Relaxed structures: Pt4SSe4Te3

Sheets with different numbers of (001) layers were taken from layered Pt4SSe4Te3, stacked as in the bulk. Indices refer to the conventional cell of the ordered crystal (Pm). Each sheet stands free in vacuum, and its atoms and in-plane lattice relaxed.

Pt4SSe4Te3 (Pm), relaxed in r2SCAN+D3(BJ) (our DFT code):
{"group": "Pm", "cell": {"a": 6.63, "b": 3.842, "c": 10.33, "beta": 90.17}, "sites": [["Pt", "1a", 0.0077, 0, 0.508], ["Pt", "1a", 0.009, 0, 0.9913], ["Pt", "1b", 0.4913, 0.5, 0.5127], ["Pt", "1b", 0.4919, 0.5, 0.9956], ["S", "1a", 0.3308, 0, 0.6261], ["Se", "1a", 0.3324, 0, 0.1221], ["Se", "1b", 0.1681, 0.5, 0.3866], ["Se", "1b", 0.1682, 0.5, 0.8656], ["Se", "1b", 0.8365, 0.5, 0.628], ["Te", "1a", 0.6626, 0, 0.3785], ["Te", "1a", 0.6642, 0, 0.8592], ["Te", "1b", 0.8372, 0.5, 0.1263]]}

Pt4SSe4Te3 (Pm), relaxed in rVV10 (our DFT code):
{"group": "Pm", "cell": {"a": 6.781, "b": 3.928, "c": 10.455, "beta": 90.32}, "sites": [["Pt", "1a", 0.008, 0, 0.5072], ["Pt", "1a", 0.0091, 0, 0.9918], ["Pt", "1b", 0.4907, 0.5, 0.5124], ["Pt", "1b", 0.4922, 0.5, 0.9964], ["S", "1a", 0.3304, 0, 0.6262], ["Se", "1a", 0.3327, 0, 0.1239], ["Se", "1b", 0.1676, 0.5, 0.3839], ["Se", "1b", 0.1679, 0.5, 0.8648], ["Se", "1b", 0.8376, 0.5, 0.6291], ["Te", "1a", 0.6618, 0, 0.3779], ["Te", "1a", 0.6637, 0, 0.8586], ["Te", "1b", 0.8382, 0.5, 0.1279]]}

Pt4SSe4Te3 (Pm), relaxed in BEEF-vdW (VASP):
{"group": "Pm", "cell": {"a": 6.712, "b": 3.879, "c": 11.261, "beta": 90.84}, "sites": [["Pt", "1a", 0.0067, 0, 0.5117], ["Pt", "1a", 0.0092, 0, 0.9892], ["Pt", "1b", 0.491, 0.5, 0.5147], ["Pt", "1b", 0.4932, 0.5, 0.9915], ["S", "1a", 0.3327, 0, 0.6208], ["Se", "1a", 0.3367, 0, 0.111], ["Se", "1b", 0.1643, 0.5, 0.3972], ["Se", "1b", 0.1658, 0.5, 0.8705], ["Se", "1b", 0.8369, 0.5, 0.6238], ["Te", "1a", 0.6607, 0, 0.3892], ["Te", "1a", 0.6639, 0, 0.8647], ["Te", "1b", 0.8388, 0.5, 0.1157]]}

A sheet of Pt4SSe4Te3 (Pm), 1 layer, relaxed in r2SCAN+D3(BJ) (our DFT code):
12
Lattice="3.7895 0 0 0 6.5568 0 0 0 21.0549" pbc="T T F"
S 0 2.168 6.338
Se 1.895 5.468 6.301
Pt 1.895 3.221 7.545
Pt 0 0.041 7.575
Se 1.895 1.098 8.843
Te 0 4.352 8.949
Te 1.895 5.567 11.922
Se 0 2.261 11.983
Pt 0 0.144 13.347
Pt 1.895 3.315 13.309
Se 1.895 1.193 14.689
Te 0 4.452 14.758

A sheet of Pt4SSe4Te3 (Pm), 1 layer, relaxed in rVV10 (our DFT code):
12
Lattice="3.8762 0 0 0 6.7031 0 0 0 21.0549" pbc="T T F"
Se 1.938 5.602 6.341
S 0 2.22 6.389
Pt 0 0.051 7.645
Pt 1.938 3.298 7.608
Se 1.938 1.132 8.937
Te 0 4.453 9.029
Te 1.938 5.688 11.833
Se 0 2.301 11.893
Pt 1.938 3.383 13.238
Pt 0 0.139 13.281
Se 1.938 1.214 14.645
Te 0 4.54 14.719

A sheet of Pt4SSe4Te3 (Pm), 1 layer, relaxed in BEEF-vdW (VASP):
12
Lattice="3.8451 0 0 0 6.653 0 0 0 21.0549" pbc="T T F"
Se 1.923 5.513 6.009
S 0 2.175 6.061
Pt 0 0.012 7.294
Pt 1.923 3.24 7.276
Se 1.923 1.076 8.588
Te 0 4.396 8.698
Se 0 2.335 12.239
Te 1.923 5.667 12.166
Pt 0 0.173 13.612
Pt 1.923 3.396 13.594
Se 1.923 1.232 14.973
Te 0 4.555 15.048

A sheet of Pt4SSe4Te3 (Pm), 2 layers, relaxed in r2SCAN+D3(BJ) (our DFT code):
24
Lattice="3.8127 0 0 0 6.5951 0 0 0 31.51" pbc="T T F"
S 0 2.162 6.392
Se 1.906 5.483 6.355
Pt 0 0.024 7.622
Pt 1.906 3.221 7.59
Se 1.906 1.087 8.875
Te 0 4.358 8.974
Se 0 2.231 11.799
Te 1.906 5.562 11.751
Pt 1.906 3.29 13.12
Pt 0 0.106 13.165
Se 1.906 1.161 14.476
Te 0 4.434 14.534
S 0 2.267 16.981
Se 1.906 5.601 16.962
Pt 0 0.142 18.21
Pt 1.906 3.332 18.162
Se 1.906 1.206 19.481
Te 0 4.467 19.57
Se 0 2.349 22.42
Te 1.906 5.676 22.362
Pt 1.906 3.411 23.73
Pt 0 0.221 23.77
Se 1.906 1.276 25.102
Te 0 4.552 25.174

A sheet of Pt4SSe4Te3 (Pm), 2 layers, relaxed in rVV10 (our DFT code):
24
Lattice="3.9027 0 0 0 6.7458 0 0 0 31.51" pbc="T T F"
S 0 2.223 6.42
Se 1.951 5.628 6.368
Pt 1.951 3.306 7.624
Pt 0 0.041 7.663
Se 1.951 1.126 8.943
Te 0 4.469 9.023
Se 0 2.285 11.745
Te 1.951 5.696 11.703
Pt 0 0.112 13.138
Pt 1.951 3.369 13.088
Se 1.951 1.19 14.477
Te 0 4.537 14.537
S 0 2.313 16.989
Se 1.951 5.733 16.96
Pt 0 0.147 18.243
Pt 1.951 3.401 18.188
Se 1.951 1.231 19.545
Te 0 4.564 19.61
Te 1.951 5.795 22.301
Se 0 2.387 22.353
Pt 0 0.209 23.73
Pt 1.951 3.475 23.687
Se 1.951 1.292 25.08
Te 0 4.638 25.162
